Relaxed structures: UFeAs2

A uniaxial stress strained UFeAs2 along [100]. Positive strain is tensile. Indices refer to the conventional cell of the ordered crystal (P4/nmm). The atoms and the rest of the lattice relaxed, so that the only stress is the imposed one.

UFeAs2 (P4/nmm), spin-polarized, relaxed in PBEsol:
{"group": "P4/nmm", "origin": 2, "cell": {"a": 3.929, "c": 8.596}, "sites": [["As", "2a", 0.25, 0.75, 0], ["As", "2c", 0.25, 0.25, 0.3422], ["Fe", "2b", 0.25, 0.75, 0.5], ["U", "2c", 0.25, 0.25, 0.7428]]}

UFeAs2 (P4/nmm), +1% uniaxial strain along [100], spin-polarized, relaxed in PBEsol:
{"group": "Pmmn", "origin": 2, "cell": {"a": 3.913, "b": 3.969, "c": 8.574}, "sites": [["As", "2a", 0.25, 0.25, 0.0005], ["As", "2b", 0.25, 0.75, 0.658], ["Fe", "2a", 0.25, 0.25, 0.5011], ["U", "2b", 0.25, 0.75, 0.2576]]}

UFeAs2 (P4/nmm), +2% uniaxial strain along [100], spin-polarized, relaxed in PBEsol:
{"group": "Pmmn", "origin": 2, "cell": {"a": 3.896, "b": 4.008, "c": 8.555}, "sites": [["As", "2a", 0.25, 0.25, 0.0009], ["As", "2b", 0.25, 0.75, 0.6583], ["Fe", "2a", 0.25, 0.25, 0.5022], ["U", "2b", 0.25, 0.75, 0.2579]]}
